Crystal record: TaMo2N (C2/m)

TaMo2N was derived from TaV2N (C2/m) by replacing V by Mo.

Our DFT code relaxed the cell in r2SCAN, with our DFT code's soft PAW datasets, plane waves to 500 eV, Gaussian smearing of 0.1 eV. That geometry also served for RPA@r2SCAN (VASP). A copy was also relaxed with the hybrid HSE06 (our DFT code) and PBEsol (our DFT code).

Computing times, on virtual CPUs of a shared AMD EPYC server
Method | k-points | One run
r2SCAN (our DFT code) | 10×10×14 | 56 s on 1 CPU
r2SCAN (VASP) | 10×10×14 | not given
PBEsol (our DFT code) | 10×10×14 | 41 s on 1 CPU
r2SCAN+rVV10 (our DFT code) | 10×10×14 | 42 s on 2 CPUs
HSE06 (our DFT code) | 8×8×11 | 30 s on 4 CPUs
RPA@r2SCAN (VASP) | n/a | not given
PBEsol+DMFT (w2dynamics) | 14×10×10 | not given
One run is the wall time to compute the 4-atom cell from scratch, at fixed geometry with those k-points, plus any analysis of its bands, orbitals and charges, which differs between methods. The RPA's time for a cell covers about twenty starts of its program, on the primitive cell and several k-meshes, which count as one run. DMFT's k-points and times are for primitive cells, which can have fewer atoms, and one run covers its bands and all the iterations of its loop.

The RPA's numerical error is about 5 meV per atom in a crystal with a clear gap and 15 in one without, or at times three times that, so it doesn't resolve smaller differences. HSE06 tends to make a metal's bands too wide and its moments too large, so a GGA is often nearer to measurement. The density of states is a broadened average over interpolated bands, and can be 20% or more from the value at the Fermi level itself.

The crystal is monoclinic (C2/m). Its primitive cell in extended XYZ format, in Å:
4
Lattice="4.4495 -2.1773 -0.0721 4.4495 2.1773 -0.0721 -0.4149 0 2.7963" pbc="T T T"
N 4.449 0 -0.072
Mo 2.669 0 1.048
Mo 5.815 0 1.604
Ta 0 0 0

At 0 K, r2SCAN finds no imaginary vibration at the zone centre.

Formation energy (eV/atom): r2SCAN gives −0.425, HSE06 gives −0.398, PBEsol gives −0.456, RPA@r2SCAN gives −0.373
Volume per atom (Å³): r2SCAN gives 13.51, HSE06 gives 13.32, PBEsol gives 13.27
Bulk modulus (GPa): HSE06 gives 307, PBEsol gives 294
Density of states at E_F (states/eV per atom): r2SCAN gives 0.49, HSE06 gives 0.38, PBEsol gives 0.55
Shear modulus (GPa): HSE06 gives 136, PBEsol gives 118
Debye temperature from elasticity (K): HSE06 gives 471, PBEsol gives 441
Highest phonon at Γ (cm⁻¹): r2SCAN gives 655, HSE06 gives 682, PBEsol gives 670

It has no band gap in r2SCAN, and the states at the Fermi level are mainly Mo d and Ta d. It has none in HSE06 either. The machine-learned potential MACE-MPA-0 disagrees on the highest TO phonon at Γ, giving 447 cm⁻¹. Dynamical mean-field theory (PBEsol+DMFT in w2dynamics; U = 3.7 eV and J = 0.53 eV on Mo d; a static U of 6 eV on N p) describes the paramagnet at 600 K. Such results depend on U and J, and some true Mott insulators stay metals. The paramagnet is a Fermi liquid. It has a mass enhancement of 1.1 and no large unscreened d moment.